Relaxed structures: Ge3Ga3Sb3SeS2

A uniaxial stress strained Ge3Ga3Sb3SeS2 along [11-20]. Positive strain is tensile. Indices refer to the conventional cell of the ordered crystal (P31m). On the hexagonal axes of the simpler crystal in which Se and S aren't told apart, [11-20] is of the type <10-10>. The atoms and the rest of the lattice relaxed, so that the only stress is the imposed one.

Ge3Ga3Sb3SeS2 (P31m), -2% uniaxial strain along [11-20], relaxed in r2SCAN+D3(BJ):
{"group": "Cm", "cell": {"a": 6.627, "b": 11.769, "c": 8.036, "beta": 90.9}, "sites": [["Ga", "2a", 0.0073, 0, 0.0096], ["Ga", "4b", 0.4978, 0.1699, 0.0096], ["Ge", "2a", 0.4988, 0.5, 0.7093], ["Ge", "4b", 0.4988, 0.1666, 0.7094], ["S", "4b", 0.1683, 0.1667, 0.1235], ["Sb", "2a", 0.3316, 0, 0.5475], ["Sb", "4b", 0.3321, 0.3331, 0.5476], ["Se", "2a", 0.1685, 0.5, 0.1425]]}

Ge3Ga3Sb3SeS2 (P31m), -2% uniaxial strain along [11-20], relaxed in rVV10:
{"group": "Cm", "cell": {"a": 6.842, "b": 12.146, "c": 7.797, "beta": 90.8}, "sites": [["Ga", "2a", 0.0074, 0, 0.0187], ["Ga", "4b", 0.4972, 0.1702, 0.0185], ["Ge", "2a", 0.4989, 0.5, 0.7011], ["Ge", "4b", 0.4991, 0.1666, 0.701], ["S", "4b", 0.1679, 0.1668, 0.1356], ["Sb", "2a", 0.3318, 0, 0.5341], ["Sb", "4b", 0.3328, 0.3331, 0.5342], ["Se", "2a", 0.168, 0.5, 0.1568]]}

Ge3Ga3Sb3SeS2 (P31m), -2% uniaxial strain along [11-20], relaxed in HSE06+D3(BJ):
{"group": "Cm", "cell": {"a": 6.573, "b": 11.672, "c": 7.759, "beta": 90.89}, "sites": [["Ga", "2a", 0.4929, 0.5, 0.9852], ["Ga", "4b", 0.002, 0.3302, 0.9852], ["Ge", "2a", 0.0017, 0, 0.2953], ["Ge", "4b", 0.0009, 0.3336, 0.2952], ["S", "4b", 0.332, 0.3333, 0.867], ["Sb", "2a", 0.1688, 0.5, 0.4629], ["Sb", "4b", 0.1675, 0.1672, 0.4628], ["Se", "2a", 0.3317, 0, 0.847]]}

Ge3Ga3Sb3SeS2 (P31m), -1% uniaxial strain along [11-20], relaxed in r2SCAN+D3(BJ):
{"group": "Cm", "cell": {"a": 6.695, "b": 11.739, "c": 8.004, "beta": 90.42}, "sites": [["Ga", "2a", 0.4932, 0.5, 0.9896], ["Ga", "4b", 0.0029, 0.3301, 0.9896], ["Ge", "2a", 0.0005, 0, 0.2912], ["Ge", "4b", 0.0005, 0.3334, 0.2912], ["S", "4b", 0.3327, 0.3333, 0.8763], ["Sb", "2a", 0.1675, 0.5, 0.4528], ["Sb", "4b", 0.167, 0.1669, 0.4528], ["Se", "2a", 0.3326, 0, 0.8572]]}

Ge3Ga3Sb3SeS2 (P31m), -1% uniaxial strain along [11-20], relaxed in rVV10:
{"group": "Cm", "cell": {"a": 6.911, "b": 12.117, "c": 7.759, "beta": 90.38}, "sites": [["Ga", "2a", 0.0072, 0, 0.0196], ["Ga", "4b", 0.4967, 0.1702, 0.0195], ["Ge", "2a", 0.4995, 0.5, 0.7003], ["Ge", "4b", 0.4996, 0.1666, 0.7002], ["S", "4b", 0.1672, 0.1667, 0.1361], ["Sb", "2a", 0.3324, 0, 0.5335], ["Sb", "4b", 0.3333, 0.3331, 0.5336], ["Se", "2a", 0.1672, 0.5, 0.1572]]}

Ge3Ga3Sb3SeS2 (P31m), -1% uniaxial strain along [11-20], relaxed in HSE06+D3(BJ):
{"group": "Cm", "cell": {"a": 6.64, "b": 11.642, "c": 7.731, "beta": 90.41}, "sites": [["Ga", "2a", 0.0066, 0, 0.0155], ["Ga", "4b", 0.4973, 0.1698, 0.0154], ["Ge", "2a", 0.499, 0.5, 0.7043], ["Ge", "4b", 0.4998, 0.1664, 0.7043], ["S", "4b", 0.1672, 0.1667, 0.1331], ["Sb", "2a", 0.3319, 0, 0.5369], ["Sb", "4b", 0.3333, 0.3329, 0.5369], ["Se", "2a", 0.1673, 0.5, 0.1531]]}

Ge3Ga3Sb3SeS2 (P31m), +1% uniaxial strain along [11-20], relaxed in r2SCAN+D3(BJ):
{"group": "Cm", "cell": {"a": 6.83, "b": 11.69, "c": 7.929, "beta": 90.36}, "sites": [["Ga", "2a", 0.0065, 0, 0.9879], ["Ga", "4b", 0.4966, 0.1699, 0.9878], ["Ge", "2a", 0.0003, 0, 0.2926], ["Ge", "4b", 0.0003, 0.3333, 0.2926], ["S", "4b", 0.1663, 0.1666, 0.8758], ["Sb", "2a", 0.3332, 0, 0.4538], ["Sb", "4b", 0.3337, 0.3332, 0.4538], ["Se", "2a", 0.1662, 0.5, 0.8565]]}

Ge3Ga3Sb3SeS2 (P31m), +1% uniaxial strain along [11-20], relaxed in rVV10:
{"group": "Cm", "cell": {"a": 7.051, "b": 12.069, "c": 7.679, "beta": 90.36}, "sites": [["Ga", "2a", 0.0072, 0, 0.9785], ["Ga", "4b", 0.4962, 0.1703, 0.9784], ["Ge", "2a", 0.0003, 0, 0.3014], ["Ge", "4b", 0.0003, 0.3333, 0.3014], ["S", "4b", 0.1662, 0.1666, 0.863], ["Sb", "2a", 0.3332, 0, 0.4677], ["Sb", "4b", 0.3337, 0.3331, 0.4678], ["Se", "2a", 0.1662, 0.5, 0.8421]]}

Ge3Ga3Sb3SeS2 (P31m), +1% uniaxial strain along [11-20], relaxed in HSE06+D3(BJ):
{"group": "Cm", "cell": {"a": 6.774, "b": 11.598, "c": 7.662, "beta": 90.37}, "sites": [["Ga", "2a", 0.4939, 0.5, 0.017], ["Ga", "4b", 0.0036, 0.3301, 0.0171], ["Ge", "2a", 0, 0, 0.7029], ["Ge", "4b", 0.4993, 0.1664, 0.703], ["S", "4b", 0.3337, 0.3333, 0.1333], ["Sb", "2a", 0.1672, 0.5, 0.5363], ["Sb", "4b", 0.1659, 0.1671, 0.5363], ["Se", "2a", 0.3338, 0, 0.1536]]}

Ge3Ga3Sb3SeS2 (P31m), +2% uniaxial strain along [11-20], relaxed in r2SCAN+D3(BJ):
{"group": "Cm", "cell": {"a": 6.898, "b": 11.671, "c": 7.889, "beta": 90.67}, "sites": [["Ga", "2a", 0.4932, 0.5, 0.013], ["Ga", "4b", 0.0034, 0.33, 0.0131], ["Ge", "2a", 0.4995, 0.5, 0.7068], ["Ge", "4b", 0.4995, 0.1667, 0.7068], ["S", "4b", 0.334, 0.3334, 0.1244], ["Sb", "2a", 0.1668, 0.5, 0.5457], ["Sb", "4b", 0.1663, 0.1668, 0.5457], ["Se", "2a", 0.3341, 0, 0.1438]]}

Ge3Ga3Sb3SeS2 (P31m), +2% uniaxial strain along [11-20], relaxed in rVV10:
{"group": "Cm", "cell": {"a": 7.121, "b": 12.047, "c": 7.638, "beta": 90.69}, "sites": [["Ga", "2a", 0.0075, 0, 0.9775], ["Ga", "4b", 0.4962, 0.1704, 0.9772], ["Ge", "2a", 0.0006, 0, 0.3023], ["Ge", "4b", 0.0006, 0.3333, 0.3022], ["S", "4b", 0.1658, 0.1665, 0.8625], ["Sb", "2a", 0.3334, 0, 0.4684], ["Sb", "4b", 0.3338, 0.3331, 0.4684], ["Se", "2a", 0.1658, 0.5, 0.8418]]}

Ge3Ga3Sb3SeS2 (P31m), +2% uniaxial strain along [11-20], relaxed in HSE06+D3(BJ):
{"group": "Cm", "cell": {"a": 6.841, "b": 11.579, "c": 7.619, "beta": 90.67}, "sites": [["Ga", "2a", 0.4933, 0.5, 0.0183], ["Ga", "4b", 0.0036, 0.3302, 0.0181], ["Ge", "2a", 0.5, 0.5, 0.7025], ["Ge", "4b", 0.4993, 0.1665, 0.702], ["S", "4b", 0.3337, 0.3336, 0.1336], ["Sb", "2a", 0.1676, 0.5, 0.5358], ["Sb", "4b", 0.1662, 0.167, 0.5358], ["Se", "2a", 0.3336, 0, 0.1539]]}

Ge3Ga3Sb3SeS2 (P31m), +2% uniaxial strain along [11-20], other dimensions held, relaxed in r2SCAN+D3(BJ):
{"group": "Cm", "cell": {"a": 6.898, "b": 11.713, "c": 7.968, "beta": 90.0}, "sites": [["Ga", "2a", 0.4917, 0.5, 0.9884], ["Ga", "4b", 0.0018, 0.33, 0.9883], ["Ge", "2a", 0.0008, 0, 0.2922], ["Ge", "4b", 0.0009, 0.3333, 0.292], ["S", "4b", 0.3312, 0.3334, 0.8782], ["Sb", "2a", 0.1696, 0.5, 0.4516], ["Sb", "4b", 0.1694, 0.1668, 0.4514], ["Se", "2a", 0.3312, 0, 0.8588]]}

Ge3Ga3Sb3SeS2 (P31m), +2% uniaxial strain along [11-20], other dimensions held, relaxed in rVV10:
{"group": "Cm", "cell": {"a": 7.121, "b": 12.092, "c": 7.72, "beta": 90.0}, "sites": [["Ga", "2a", 0.4913, 0.5, 0.0211], ["Ga", "4b", 0.0024, 0.3297, 0.0213], ["Ge", "2a", 0.0004, 0, 0.6989], ["Ge", "4b", 0.0006, 0.3333, 0.6991], ["S", "4b", 0.3318, 0.3334, 0.1346], ["Sb", "2a", 0.1691, 0.5, 0.5343], ["Sb", "4b", 0.169, 0.1668, 0.5345], ["Se", "2a", 0.3318, 0, 0.1559]]}

Ge3Ga3Sb3SeS2 (P31m), +2% uniaxial strain along [11-20], other dimensions held, relaxed in HSE06+D3(BJ):
{"group": "Cm", "cell": {"a": 6.841, "b": 11.617, "c": 7.699, "beta": 90.0}, "sites": [["Ga", "2a", 0.4923, 0.5, 0.9835], ["Ga", "4b", 0.0021, 0.3301, 0.9832], ["Ge", "2a", 0.0008, 0, 0.2968], ["Ge", "4b", 0.0004, 0.3335, 0.2965], ["S", "4b", 0.3314, 0.3333, 0.869], ["Sb", "2a", 0.1697, 0.5, 0.4616], ["Sb", "4b", 0.169, 0.1671, 0.4614], ["Se", "2a", 0.3314, 0, 0.8488]]}
